Relaxed structures: AgCrP2S6

In AgCrP2S6, one Ag atom in 4 was replaced by Cd or Hg. All runs used one cell of 40 atoms, in which the atoms and the lattice relaxed.

Cd substituting for Ag in AgCrP2S6 (P2/c), 1 in 4, spin-polarized, not the ground state, relaxed in r2SCAN+rVV10:
{"group": "P2", "cell": {"a": 7.633, "b": 10.569, "c": 10.154, "beta": 97.93}, "sites": [["Ag", "1a", 0, 0.0629, 0], ["Ag", "2e", 0.2325, 0.9332, 0.2353], ["Cd", "1d", 0.5, 0.0701, 0.5], ["Cr", "1a", 0, 0.4176, 0], ["Cr", "1d", 0.5, 0.4218, 0.5], ["Cr", "2e", 0.2499, 0.5812, 0.2502], ["P", "2e", 0.11, 0.7439, 0.9394], ["P", "2e", 0.1366, 0.2552, 0.3099], ["P", "2e", 0.3572, 0.2555, 0.1912], ["P", "2e", 0.3923, 0.7457, 0.5616], ["S", "2e", 0.0111, 0.7303, 0.2516], ["S", "2e", 0.0121, 0.1038, 0.7234], ["S", "2e", 0.0143, 0.4254, 0.2411], ["S", "2e", 0.2341, 0.574, 0.0096], ["S", "2e", 0.2391, 0.2654, 0.9997], ["S", "2e", 0.2443, 0.8997, 0.522], ["S", "2e", 0.2595, 0.8956, 0.973], ["S", "2e", 0.2633, 0.2697, 0.5014], ["S", "2e", 0.2647, 0.5771, 0.4904], ["S", "2e", 0.4843, 0.4247, 0.2594], ["S", "2e", 0.4868, 0.7328, 0.2482], ["S", "2e", 0.4965, 0.1008, 0.7686]]}

Cd substituting for Ag in AgCrP2S6 (P2/c), 1 in 4, spin-polarized, not the ground state, relaxed in rVV10:
{"group": "P2", "cell": {"a": 7.639, "b": 10.727, "c": 10.203, "beta": 97.09}, "sites": [["Ag", "1a", 0, 0.0624, 0], ["Ag", "2e", 0.2343, 0.9334, 0.2369], ["Cd", "1d", 0.5, 0.0698, 0.5], ["Cr", "1a", 0, 0.4181, 0], ["Cr", "1d", 0.5, 0.4223, 0.5], ["Cr", "2e", 0.2499, 0.5806, 0.2502], ["P", "2e", 0.1119, 0.743, 0.938], ["P", "2e", 0.135, 0.256, 0.3113], ["P", "2e", 0.3593, 0.2564, 0.1895], ["P", "2e", 0.3905, 0.7449, 0.563], ["S", "2e", 0.0101, 0.7288, 0.2535], ["S", "2e", 0.0118, 0.4262, 0.2416], ["S", "2e", 0.0146, 0.1046, 0.7199], ["S", "2e", 0.2367, 0.573, 0.0087], ["S", "2e", 0.2402, 0.2671, 0.9976], ["S", "2e", 0.2413, 0.8989, 0.5258], ["S", "2e", 0.2621, 0.5762, 0.4909], ["S", "2e", 0.2625, 0.2714, 0.5033], ["S", "2e", 0.2626, 0.8945, 0.97], ["S", "2e", 0.4871, 0.4258, 0.2585], ["S", "2e", 0.4878, 0.7309, 0.2463], ["S", "2e", 0.4929, 0.102, 0.7722]]}

Hg substituting for Ag in AgCrP2S6 (P2/c), 1 in 4, spin-polarized, not the ground state, relaxed in r2SCAN+rVV10:
{"group": "P2", "cell": {"a": 7.629, "b": 10.612, "c": 10.154, "beta": 97.91}, "sites": [["Ag", "1a", 0, 0.064, 0], ["Ag", "2e", 0.2387, 0.9351, 0.2339], ["Cr", "1a", 0, 0.4187, 0], ["Cr", "1d", 0.5, 0.4219, 0.5], ["Cr", "2e", 0.25, 0.5807, 0.2501], ["Hg", "1d", 0.5, 0.0632, 0.5], ["P", "2e", 0.1095, 0.7441, 0.9391], ["P", "2e", 0.1399, 0.2551, 0.3098], ["P", "2e", 0.3594, 0.2567, 0.1891], ["P", "2e", 0.3921, 0.7439, 0.5621], ["S", "2e", 0.0072, 0.1032, 0.7234], ["S", "2e", 0.0121, 0.7305, 0.2515], ["S", "2e", 0.0159, 0.4246, 0.2407], ["S", "2e", 0.2343, 0.5751, 0.0085], ["S", "2e", 0.2378, 0.2683, 0.9985], ["S", "2e", 0.2417, 0.8958, 0.5242], ["S", "2e", 0.2589, 0.8954, 0.9719], ["S", "2e", 0.2648, 0.2704, 0.5011], ["S", "2e", 0.2652, 0.575, 0.4898], ["S", "2e", 0.4848, 0.7325, 0.248], ["S", "2e", 0.4855, 0.4254, 0.2583], ["S", "2e", 0.4922, 0.104, 0.7762]]}

Hg substituting for Ag in AgCrP2S6 (P2/c), 1 in 4, spin-polarized, not the ground state, relaxed in rVV10:
{"group": "P2", "cell": {"a": 7.633, "b": 10.78, "c": 10.209, "beta": 97.08}, "sites": [["Ag", "1a", 0, 0.0642, 0], ["Ag", "2e", 0.2413, 0.9356, 0.2349], ["Cr", "1a", 0, 0.4195, 0], ["Cr", "1d", 0.5, 0.4222, 0.5], ["Cr", "2e", 0.2502, 0.5802, 0.2501], ["Hg", "1d", 0.5, 0.0629, 0.5], ["P", "2e", 0.1114, 0.7432, 0.9376], ["P", "2e", 0.1385, 0.2559, 0.311], ["P", "2e", 0.3617, 0.2577, 0.1872], ["P", "2e", 0.3899, 0.7428, 0.5635], ["S", "2e", 0.0094, 0.1041, 0.72], ["S", "2e", 0.0115, 0.729, 0.2533], ["S", "2e", 0.0132, 0.4254, 0.2414], ["S", "2e", 0.237, 0.5742, 0.008], ["S", "2e", 0.2372, 0.8938, 0.5281], ["S", "2e", 0.2383, 0.2705, 0.9964], ["S", "2e", 0.2619, 0.8944, 0.9689], ["S", "2e", 0.2628, 0.5738, 0.4903], ["S", "2e", 0.2636, 0.2725, 0.5028], ["S", "2e", 0.4859, 0.7307, 0.2462], ["S", "2e", 0.4882, 0.4264, 0.2577], ["S", "2e", 0.4883, 0.1055, 0.7813]]}
